Relaxed structures: Ge3Si3N8

A uniaxial stress strained Ge3Si3N8 along [0001]. Positive strain is tensile. The atoms and the rest of the lattice relaxed, so that the only stress is the imposed one.

Ge3Si3N8 (P-6), -1% uniaxial strain along [0001], relaxed in PBEsol:
{"group": "P-6", "cell": {"a": 7.851, "c": 2.965}, "sites": [["Ge", "3k", 0.1691, 0.3999, 0.5], ["N", "1d", "1/3", "2/3", 0.5], ["N", "1e", "2/3", "1/3", 0], ["N", "3j", 0.0149, 0.3137, 0], ["N", "3k", 0.3457, 0.308, 0.5], ["Si", "3j", 0.414, 0.24, 0]]}

Ge3Si3N8 (P-6), -0.5% uniaxial strain along [0001], relaxed in PBEsol:
{"group": "P-6", "cell": {"a": 7.843, "c": 2.98}, "sites": [["Ge", "3k", 0.169, 0.3996, 0.5], ["N", "1d", "1/3", "2/3", 0.5], ["N", "1e", "2/3", "1/3", 0], ["N", "3j", 0.0154, 0.3138, 0], ["N", "3k", 0.3457, 0.3075, 0.5], ["Si", "3j", 0.4137, 0.2398, 0]]}

Ge3Si3N8 (P-6), +0.5% uniaxial strain along [0001], relaxed in PBEsol:
{"group": "P-6", "cell": {"a": 7.827, "c": 3.01}, "sites": [["Ge", "3k", 0.1687, 0.399, 0.5], ["N", "1d", "1/3", "2/3", 0.5], ["N", "1e", "2/3", "1/3", 0], ["N", "3j", 0.0164, 0.3138, 0], ["N", "3k", 0.3457, 0.3064, 0.5], ["Si", "3j", 0.4132, 0.2394, 0]]}

Ge3Si3N8 (P-6), +1% uniaxial strain along [0001], other dimensions held, relaxed in PBEsol:
{"group": "P-6", "cell": {"a": 7.835, "c": 3.025}, "sites": [["Ge", "3k", 0.169, 0.3988, 0.5], ["N", "1d", "1/3", "2/3", 0.5], ["N", "1e", "2/3", "1/3", 0], ["N", "3j", 0.0171, 0.3144, 0], ["N", "3k", 0.3454, 0.3054, 0.5], ["Si", "3j", 0.413, 0.2387, 0]]}
